Relaxed structures: HfTiO4

Films of HfTiO4 with (001) faces were cut to different thicknesses. Each has the bulk's composition, and bare surfaces. Indices refer to the conventional cell of the ordered crystal (P2/c). On the tetragonal axes of the simpler crystal in which Ti and Hf aren't told apart, (001) is of the type {001}. The in-plane lattice was held at the bulk's, and all atoms relaxed.

The (001) surface of HfTiO4 (P2/c), 5.0 Å film, relaxed in PBEsol (VASP):
12
Lattice="5.4587 0 0 0 5.4689 0 0 0 16.49" pbc="T T F"
O 4.888 0.557 6.499
O 1.999 3.455 6.492
Hf 3.361 2.08 6.995
Ti 0.664 4.807 7.083
O 2.083 0.595 7.473
O 4.856 3.364 7.49
O 3.308 2.105 9
O 0.622 4.874 9.017
Ti 2.042 0.662 9.407
Hf 4.803 3.389 9.495
O 0.706 2.014 9.998
O 3.276 4.912 9.991

The (001) surface of HfTiO4 (P2/c), 7.6 Å film, relaxed in PBEsol (VASP):
18
Lattice="5.4587 0 0 0 5.4689 0 0 0 19.0144" pbc="T T F"
O 4.858 0.597 6.521
O 1.974 3.48 6.519
Hf 3.381 2.049 6.995
Ti 0.679 4.801 7.076
O 4.799 3.424 7.439
O 2.033 0.637 7.501
O 3.345 2.032 9.02
O 0.692 4.842 9.041
Ti 2.029 0.668 9.507
Hf 4.758 3.434 9.507
O 0.713 2.032 9.995
O 3.366 4.842 9.974
O 2.025 0.637 11.514
O 4.718 3.424 11.575
Ti 3.378 4.801 11.938
Hf 0.677 2.049 12.02
O 4.659 0.597 12.494
O 2.084 3.48 12.495

The (001) surface of HfTiO4 (P2/c), 10.1 Å film, relaxed in PBEsol (VASP):
24
Lattice="5.4587 0 0 0 5.4689 0 0 0 21.5388" pbc="T T F"
O 4.867 0.605 6.518
O 1.967 3.473 6.514
Hf 3.385 2.049 6.993
Ti 0.68 4.796 7.073
O 4.785 3.439 7.436
O 2.047 0.625 7.498
O 3.347 2.033 9.018
O 0.698 4.833 9.039
Ti 2.036 0.662 9.489
Hf 4.751 3.443 9.505
O 0.706 2.017 9.948
O 3.361 4.846 9.992
O 2.049 0.623 11.547
O 4.704 3.452 11.591
Hf 0.66 2.026 12.034
Ti 3.374 4.807 12.05
O 4.712 0.636 12.5
O 2.063 3.436 12.521
O 3.364 4.844 14.041
O 0.625 2.03 14.103
Ti 4.73 0.673 14.466
Hf 2.025 3.42 14.546
O 3.444 1.996 15.025
O 0.544 4.864 15.021
